Relaxed structures from a DFT study of Ir on C's site in C (Fd-3m)

They can include metastable forms, forms that only their symmetry keeps from distorting, and reference structures, such as a clean host or a free molecule. Many lattices were held, and may come from another functional.

A supercell with the defect (63 C and 1 Ir atoms, charge +1), relaxed in r2SCAN:
64
Lattice="0 0 7.1222 0 -7.1222 0 7.1222 0 0" pbc="T T T"
Ir 0.445 -6.677 0.445
C 4.006 -6.677 0.445
C 2.268 -4.855 0.432
C 0.445 -3.116 0.445
C 4.006 -3.116 0.445
C 5.745 -1.378 0.432
C 5.745 -4.855 0.458
C 2.268 -1.378 0.458
C 3.125 -5.788 1.334
C 1.334 -3.997 1.334
C 4.872 -3.981 1.338
C 3.141 -2.251 1.338
C 6.678 -2.235 1.334
C 4.887 -0.444 1.334
C 6.513 -5.623 1.5
C 1.5 -0.609 1.499
C 4 -4.893 2.23
C 2.23 -3.123 2.23
C 5.783 -3.109 2.23
C 4.013 -1.34 2.23
C 2.268 -6.69 2.268
C 5.745 -6.664 2.268
C 0.432 -4.855 2.268
C 0.458 -1.378 2.268
C 1.334 -5.788 3.125
C 4.872 -5.785 3.141
C 3.115 -4.008 3.115
C 6.675 -3.981 3.141
C 1.338 -2.251 3.141
C 4.898 -2.225 3.115
C 3.141 -0.447 3.141
C 6.678 -0.444 3.125
C 0.445 -6.677 4.006
C 4.006 -6.677 4.006
C 2.23 -4.893 4
C 5.783 -4.893 4.013
C 0.445 -3.116 4.006
C 4.006 -3.116 4.006
C 2.23 -1.34 4.013
C 5.783 -1.34 4
C 3.141 -5.785 4.871
C 6.678 -5.788 4.887
C 1.338 -3.981 4.871
C 4.898 -4.008 4.898
C 6.675 -2.251 4.871
C 3.115 -2.225 4.898
C 1.334 -0.444 4.887
C 4.872 -0.447 4.871
C 2.268 -6.664 5.745
C 5.745 -6.69 5.745
C 0.458 -4.855 5.745
C 0.432 -1.378 5.745
C 4.013 -4.893 5.783
C 2.23 -3.109 5.783
C 5.783 -3.123 5.783
C 4 -1.34 5.783
C 1.5 -5.623 6.513
C 6.513 -0.609 6.513
C 4.887 -5.788 6.678
C 3.141 -3.981 6.675
C 6.678 -3.997 6.678
C 4.872 -2.251 6.675
C 1.334 -2.235 6.678
C 3.125 -0.444 6.678

A supercell with the defect (215 C and 1 Ir atoms, charge +1), relaxed in r2SCAN:
216
Lattice="0 0 10.6834 0 -10.6834 0 10.6834 0 0" pbc="T T T"
Ir 0.447 -10.24 0.443
C 4.016 -10.238 0.445
C 7.558 -10.238 0.445
C 5.787 -8.454 0.445
C 2.274 -8.409 0.432
C 0.445 -6.667 0.445
C 4.024 -6.66 0.444
C 7.55 -6.66 0.447
C 2.229 -4.897 0.445
C 5.787 -4.897 0.445
C 9.345 -4.897 0.445
C 0.445 -3.126 0.445
C 4.024 -3.134 0.447
C 7.55 -3.133 0.444
C 9.299 -1.384 0.432
C 5.787 -1.339 0.445
C 9.299 -8.409 0.46
C 2.275 -1.385 0.46
C 3.133 -9.349 1.335
C 6.671 -9.345 1.339
C 1.334 -7.55 1.335
C 4.9 -7.562 1.336
C 8.42 -7.53 1.343
C 3.121 -5.783 1.336
C 6.669 -5.779 1.337
C 10.235 -5.781 1.339
C 1.338 -4.012 1.339
C 4.904 -4.014 1.336
C 8.453 -4.01 1.336
C 3.153 -2.263 1.342
C 6.673 -2.23 1.336
C 10.239 -2.243 1.335
C 4.902 -0.448 1.339
C 8.44 -0.444 1.335
C 10.072 -9.181 1.502
C 1.504 -0.614 1.505
C 5.787 -10.238 2.229
C 4.012 -8.456 2.228
C 7.55 -8.449 2.235
C 2.228 -6.672 2.228
C 5.785 -6.673 2.228
C 9.339 -6.66 2.235
C 0.445 -4.897 2.229
C 4.01 -4.899 2.228
C 7.563 -4.894 2.228
C 2.235 -3.133 2.235
C 5.789 -3.12 2.228
C 9.346 -3.121 2.228
C 4.024 -1.345 2.235
C 7.562 -1.338 2.228
C 2.274 -10.252 2.274
C 9.299 -10.223 2.275
C 0.43 -8.409 2.275
C 0.459 -1.384 2.274
C 1.334 -9.348 3.133
C 4.9 -9.347 3.121
C 3.116 -7.567 3.116
C 6.669 -7.561 3.122
C 1.336 -5.783 3.121
C 4.896 -5.787 3.118
C 8.452 -5.779 3.122
C 3.122 -4.014 3.122
C 6.677 -4.006 3.118
C 10.237 -4.01 3.121
C 4.904 -2.231 3.122
C 8.457 -2.226 3.116
C 6.673 -0.445 3.121
C 10.239 -0.444 3.133
C 8.421 -9.341 3.153
C 10.231 -7.53 3.153
C 1.343 -2.263 3.154
C 3.153 -0.452 3.154
C 0.445 -10.238 4.016
C 4.024 -10.24 4.023
C 7.55 -10.236 4.024
C 2.228 -8.456 4.012
C 5.785 -8.455 4.01
C 9.339 -8.449 4.023
C 0.443 -6.66 4.024
C 4.007 -6.677 4.007
C 7.564 -6.674 4.01
C 2.229 -4.899 4.01
C 5.787 -4.897 4.008
C 9.345 -4.894 4.01
C 0.447 -3.133 4.023
C 4.01 -3.12 4.01
C 7.567 -3.117 4.007
C 2.235 -1.345 4.024
C 5.789 -1.339 4.01
C 9.346 -1.338 4.012
C 3.121 -9.347 4.901
C 6.669 -9.347 4.904
C 10.235 -9.345 4.903
C 1.336 -7.562 4.901
C 4.896 -7.565 4.896
C 8.452 -7.561 4.904
C 3.118 -5.787 4.896
C 6.676 -5.785 4.898
C 10.237 -5.779 4.904
C 1.337 -4.014 4.904
C 4.898 -4.008 4.898
C 8.456 -4.006 4.896
C 3.122 -2.231 4.905
C 6.677 -2.228 4.896
C 10.237 -2.23 4.901
C 1.338 -0.448 4.903
C 4.904 -0.446 4.904
C 8.452 -0.445 4.901
C 2.229 -10.238 5.787
C 5.787 -10.238 5.787
C 9.345 -10.238 5.787
C 0.445 -8.454 5.787
C 4.01 -8.455 5.785
C 7.563 -8.455 5.789
C 2.229 -6.673 5.784
C 5.787 -6.676 5.787
C 9.345 -6.673 5.789
C 0.445 -4.897 5.787
C 4.008 -4.897 5.787
C 7.566 -4.897 5.787
C 2.229 -3.12 5.789
C 5.787 -3.118 5.787
C 9.345 -3.12 5.785
C 0.445 -1.339 5.787
C 4.01 -1.339 5.789
C 7.564 -1.339 5.784
C 1.338 -9.345 6.671
C 4.904 -9.347 6.669
C 8.453 -9.347 6.673
C 3.122 -7.562 6.669
C 6.677 -7.565 6.677
C 10.237 -7.562 6.673
C 1.337 -5.779 6.669
C 4.898 -5.785 6.676
C 8.456 -5.787 6.677
C 3.118 -4.006 6.677
C 6.676 -4.008 6.676
C 10.237 -4.014 6.669
C 1.336 -2.231 6.673
C 4.896 -2.228 6.677
C 8.452 -2.231 6.669
C 3.121 -0.446 6.673
C 6.669 -0.446 6.669
C 10.235 -0.448 6.671
C 4.024 -10.237 7.55
C 7.55 -10.24 7.55
C 2.235 -8.449 7.55
C 0.447 -6.66 7.55
C 0.443 -3.134 7.55
C 9.339 -1.345 7.55
C 0.445 -10.238 7.557
C 5.789 -8.455 7.563
C 9.346 -8.456 7.562
C 4.01 -6.674 7.564
C 7.567 -6.677 7.567
C 2.229 -4.894 7.563
C 5.787 -4.897 7.566
C 9.345 -4.899 7.563
C 4.007 -3.117 7.567
C 7.564 -3.12 7.564
C 2.228 -1.338 7.562
C 5.785 -1.339 7.563
C 3.153 -9.341 8.42
C 10.239 -9.349 8.441
C 1.343 -7.53 8.42
C 10.231 -2.263 8.42
C 8.42 -0.452 8.42
C 1.334 -0.444 8.44
C 6.673 -9.347 8.453
C 4.904 -7.562 8.452
C 8.457 -7.567 8.458
C 3.122 -5.779 8.452
C 6.677 -5.787 8.456
C 10.237 -5.783 8.453
C 1.336 -4.01 8.453
C 4.896 -4.006 8.456
C 8.452 -4.014 8.452
C 3.116 -2.226 8.458
C 6.669 -2.231 8.452
C 4.9 -0.446 8.453
C 9.299 -10.252 9.3
C 2.275 -10.224 9.299
C 5.787 -10.238 9.344
C 7.562 -8.456 9.346
C 0.459 -8.409 9.3
C 4.024 -8.449 9.339
C 2.235 -6.66 9.339
C 5.789 -6.673 9.345
C 9.346 -6.672 9.346
C 0.445 -4.897 9.344
C 4.01 -4.894 9.345
C 7.564 -4.899 9.345
C 2.228 -3.121 9.346
C 5.785 -3.12 9.345
C 9.339 -3.133 9.339
C 0.431 -1.385 9.299
C 4.012 -1.338 9.346
C 7.55 -1.345 9.339
C 1.504 -9.179 10.07
C 10.069 -0.614 10.07
C 4.902 -9.345 10.235
C 8.44 -9.348 10.24
C 6.673 -7.562 10.238
C 10.239 -7.55 10.24
C 3.153 -7.53 10.231
C 1.338 -5.781 10.235
C 4.904 -5.779 10.237
C 8.452 -5.783 10.238
C 3.121 -4.01 10.238
C 6.669 -4.014 10.237
C 10.235 -4.012 10.235
C 8.42 -2.263 10.231
C 1.334 -2.243 10.239
C 4.9 -2.231 10.238
C 3.133 -0.444 10.239
C 6.671 -0.448 10.235

A supercell with the defect (63 C and 1 Ir atoms, charge +1), relaxed in HSE06 with r2SCAN's correction to the forces for the k-mesh:
64
Lattice="0 0 7.0868 0 -7.0868 0 7.0868 0 0" pbc="T T T"
Ir 0.444 -6.645 0.442
C 3.987 -6.645 0.442
C 2.257 -4.831 0.431
C 0.444 -3.101 0.442
C 3.987 -3.101 0.442
C 5.717 -1.372 0.431
C 5.717 -4.831 0.454
C 2.258 -1.372 0.454
C 3.108 -5.758 1.328
C 1.327 -3.977 1.328
C 4.846 -3.96 1.332
C 3.125 -2.239 1.332
C 6.644 -2.222 1.328
C 4.863 -0.441 1.328
C 6.478 -5.592 1.495
C 1.494 -0.608 1.496
C 3.981 -4.869 2.218
C 2.219 -3.108 2.218
C 5.755 -3.095 2.218
C 3.993 -1.334 2.218
C 2.257 -6.656 2.256
C 5.717 -6.633 2.256
C 0.432 -4.831 2.256
C 0.455 -1.372 2.256
C 1.327 -5.758 3.11
C 4.846 -5.755 3.126
C 3.099 -3.987 3.1
C 6.641 -3.96 3.126
C 1.331 -2.239 3.126
C 4.872 -2.213 3.1
C 3.125 -0.445 3.126
C 6.644 -0.441 3.11
C 0.444 -6.645 3.986
C 3.987 -6.644 3.986
C 2.219 -4.869 3.979
C 5.755 -4.869 3.992
C 0.443 -3.101 3.986
C 3.987 -3.101 3.985
C 2.219 -1.333 3.992
C 5.755 -1.334 3.979
C 3.125 -5.755 4.848
C 1.331 -3.96 4.848
C 6.641 -2.239 4.848
C 4.846 -0.445 4.848
C 6.644 -5.758 4.864
C 4.872 -3.987 4.874
C 3.098 -2.213 4.874
C 1.327 -0.441 4.864
C 5.717 -6.656 5.715
C 2.258 -6.633 5.715
C 0.455 -4.831 5.715
C 0.432 -1.372 5.715
C 3.993 -4.869 5.753
C 2.219 -3.095 5.753
C 5.755 -3.108 5.753
C 3.981 -1.333 5.753
C 1.494 -5.591 6.479
C 6.477 -0.608 6.479
C 4.863 -5.758 6.646
C 3.125 -3.96 6.642
C 6.644 -3.977 6.646
C 1.327 -2.222 6.646
C 4.846 -2.239 6.642
C 3.108 -0.441 6.646

A supercell with the defect (63 C and 1 Ir atoms, charge +1), relaxed in PBEsol with r2SCAN's correction to the forces for the k-mesh:
64
Lattice="0 0 7.1099 0 -7.1099 0 7.1099 0 0" pbc="T T T"
Ir 0.445 -6.666 0.444
C 4 -6.666 0.443
C 2.265 -4.847 0.433
C 0.445 -3.111 0.443
C 4 -3.111 0.444
C 5.736 -1.376 0.433
C 5.736 -4.847 0.454
C 2.265 -1.376 0.454
C 3.119 -5.777 1.333
C 1.331 -3.99 1.333
C 4.862 -3.973 1.337
C 3.135 -2.246 1.337
C 6.666 -2.23 1.333
C 4.878 -0.442 1.333
C 6.497 -5.609 1.501
C 1.499 -0.611 1.501
C 3.994 -4.885 2.225
C 2.227 -3.118 2.225
C 5.774 -3.105 2.225
C 4.007 -1.338 2.225
C 2.265 -6.677 2.263
C 5.736 -6.656 2.263
C 0.434 -4.847 2.263
C 0.456 -1.376 2.263
C 1.331 -5.777 3.12
C 4.862 -5.773 3.137
C 3.109 -4 3.11
C 6.662 -3.973 3.137
C 1.335 -2.246 3.137
C 4.888 -2.22 3.11
C 3.135 -0.447 3.137
C 6.666 -0.442 3.12
C 0.445 -6.666 3.998
C 4 -6.666 3.999
C 2.227 -4.885 3.992
C 5.774 -4.885 4.005
C 0.445 -3.111 3.999
C 4 -3.111 3.998
C 2.227 -1.338 4.005
C 5.774 -1.338 3.992
C 3.135 -5.773 4.864
C 6.666 -5.777 4.88
C 1.335 -3.973 4.864
C 4.888 -4 4.89
C 3.109 -2.22 4.89
C 6.662 -2.246 4.864
C 1.331 -0.442 4.88
C 4.862 -0.447 4.863
C 2.265 -6.656 5.734
C 5.736 -6.677 5.734
C 0.456 -4.847 5.734
C 0.434 -1.376 5.734
C 4.007 -4.885 5.772
C 2.227 -3.105 5.772
C 5.774 -3.118 5.772
C 3.994 -1.338 5.772
C 1.499 -5.609 6.499
C 6.498 -0.611 6.499
C 4.878 -5.777 6.668
C 3.135 -3.973 6.663
C 6.666 -3.99 6.668
C 1.331 -2.23 6.668
C 4.862 -2.246 6.663
C 3.119 -0.442 6.668
